Relaxed structures: In2Se

Hydrostatic pressure was applied to In2Se. The atoms and the lattice relaxed at each pressure.

In2Se (Fmm2), unstable to distortion according to a learned potential, relaxed in PBEsol (VASP):
{"group": "Fmm2", "cell": {"a": 4.349, "b": 11.675, "c": 6.271}, "sites": [["In", "8c", 0, 0.1534, 0.9953], ["Se", "4a", 0, 0, 0.3536]]}

In2Se (Fmm2), unstable to distortion according to a learned potential, relaxed in r2SCAN (GPAW):
{"group": "Fmm2", "cell": {"a": 4.318, "b": 11.938, "c": 6.552}, "sites": [["In", "8c", 0, 0.1509, 0.9997], ["Se", "4a", 0, 0, 0.3448]]}

In2Se (Fmm2), unstable to distortion according to a learned potential, relaxed in LDA (SIESTA):
{"group": "Fmm2", "cell": {"a": 4.348, "b": 11.56, "c": 6.2}, "sites": [["In", "8c", 0, 0.1553, 0.9938], ["Se", "4a", 0, 0, 0.3565]]}

In2Se (Fmm2), at 1.5 GPa, relaxed in PBEsol (VASP):
{"group": "Fmm2", "cell": {"a": 4.405, "b": 11.387, "c": 5.983}, "sites": [["In", "8c", 0, 0.1563, 0.9907], ["Se", "4a", 0, 0, 0.3628]]}

In2Se (Fmm2), at 1.5 GPa, relaxed in r2SCAN (GPAW):
{"group": "Fmm2", "cell": {"a": 4.334, "b": 11.624, "c": 6.281}, "sites": [["In", "8c", 0, 0.1545, 0.9966], ["Se", "4a", 0, 0, 0.351]]}

In2Se (Fmm2), at 1.5 GPa, relaxed in TM (VASP) (doubtful: it relaxed to a cell whose proportions differ from the given one's by over 8%):
{"group": "Fmm2", "cell": {"a": 4.643, "b": 11.131, "c": 5.529}, "sites": [["In", "8c", 0, 0.1584, 0.9778], ["Se", "4a", 0, 0, 0.3885]]}

In2Se (Fmm2), at 1.5 GPa, relaxed in LDA (SIESTA):
{"group": "Fmm2", "cell": {"a": 4.411, "b": 11.321, "c": 5.925}, "sites": [["In", "8c", 0, 0.1575, 0.989], ["Se", "4a", 0, 0, 0.3661]]}

In2Se (Fmm2), at 3 GPa, relaxed in PBEsol (VASP):
{"group": "Fmm2", "cell": {"a": 4.538, "b": 11.108, "c": 5.634}, "sites": [["In", "8c", 0, 0.158, 0.9823], ["Se", "4a", 0, 0, 0.3796]]}

In2Se (Fmm2), at 3 GPa, relaxed in r2SCAN (GPAW) (doubtful: it relaxed to a cell whose proportions differ from the given one's by over 8%):
{"group": "Fmm2", "cell": {"a": 4.348, "b": 11.412, "c": 6.074}, "sites": [["In", "8c", 0, 0.1568, 0.9938], ["Se", "4a", 0, 0, 0.3567]]}

In2Se (Fmm2), at 3 GPa, relaxed in LDA (SIESTA):
{"group": "Fmm2", "cell": {"a": 4.527, "b": 11.086, "c": 5.617}, "sites": [["In", "8c", 0, 0.159, 0.9814], ["Se", "4a", 0, 0, 0.3813]]}

In2Se (Fmm2), at 4.5 GPa, relaxed in PBEsol (VASP):
{"group": "Fmm2", "cell": {"a": 4.632, "b": 10.947, "c": 5.371}, "sites": [["In", "8c", 0, 0.1575, 0.9719], ["Se", "4a", 0, 0, 0.4003]]}

In2Se (started in Fmm2), at 6 GPa, relaxed in PBEsol (VASP):
{"group": "Fmmm", "cell": {"a": 4.944, "b": 4.945, "c": 10.705}, "sites": [["In", "8i", 0, 0, 0.3447], ["Se", "4a", 0, 0, 0]]}

In2Se (started in Fmm2), at 6 GPa, relaxed in r2SCAN (GPAW):
{"group": "Fmmm", "cell": {"a": 4.979, "b": 4.98, "c": 10.842}, "sites": [["In", "8i", 0, 0, 0.3449], ["Se", "4a", 0, 0, 0]]}

In2Se (started in Fmm2), at 6 GPa, relaxed in TM (VASP):
{"group": "Fmmm", "cell": {"a": 4.92, "b": 4.926, "c": 10.68}, "sites": [["In", "8i", 0, 0, 0.3431], ["Se", "4a", 0, 0, 0]]}

In2Se (started in Fmm2), at 6 GPa, relaxed in LDA (SIESTA):
{"group": "Fmmm", "cell": {"a": 4.945, "b": 4.948, "c": 10.682}, "sites": [["In", "8i", 0, 0, 0.3432], ["Se", "4a", 0, 0, 0]]}
